Crystal record: Y2InAl3N6 (Cm)

This crystal was built from Sc2InAl3N6 (Cm; itself made from ScN by substitution) by replacing Sc by Y.

The geometry is from LDA (VASP, 520 eV cutoff) under symmetry constraints. Values from the machine-learned potential PET-MAD-S 1.6 follow a separate relaxation.

Computing times, on virtual CPUs of a shared server
Method | k-points | One run
LDA (VASP) | 9×5×9 | 3.4 min on 6 CPUs
PET-MAD-S 1.6 | n/a | under 1 s on 1 CPU
One run is the wall time to compute the 12-atom cell from scratch, at fixed geometry with those k-points, plus any analysis of its bands, orbitals and charges, which differs between methods.

A machine-learned potential finds that this structure, once disturbed, distorts and gains at least 90 meV per atom.

data_Y2InAl3N6
_symmetry_space_group_name_H-M 'Cm'
_symmetry_Int_Tables_number 8
_cell_length_a 14.126
_cell_length_b 3.139
_cell_length_c 6.292
_cell_angle_alpha 90
_cell_angle_beta 100.9
_cell_angle_gamma 90
loop_
_atom_site_label
_atom_site_fract_x
_atom_site_fract_y
_atom_site_fract_z
N1 0.1727 0 0.6392
N2 0.8101 0 0.3645
N3 0.5301 0 0.2799
N4 0.1689 0 0.0879
N5 0.8235 0 0.9387
N6 0.4984 0 0.7545
Al1 0.676 0 0.8311
Al2 0.6675 0 0.2891
Al3 0.3064 0 0.1422
Y1 0.9964 0 0.0151
Y2 0.3298 0 0.639
In1 0.0202 0 0.5188

Y has 6 N at 2.22 to 2.47 Å; In has 5 N at 2.14 to 2.22 Å.

Band gap (eV): LDA gives 1.60
Formation energy (eV/atom): LDA gives −1.290, PET-MAD-S 1.6 gives −1.182
Volume per atom (Å³): LDA gives 11.41, PET-MAD-S 1.6 gives 11.74

In LDA the gap is indirect; the valence edge is mainly N p; the conduction edge is mainly Y d.

At 0 K, PET-MAD-S 1.6 finds it unstable against strain.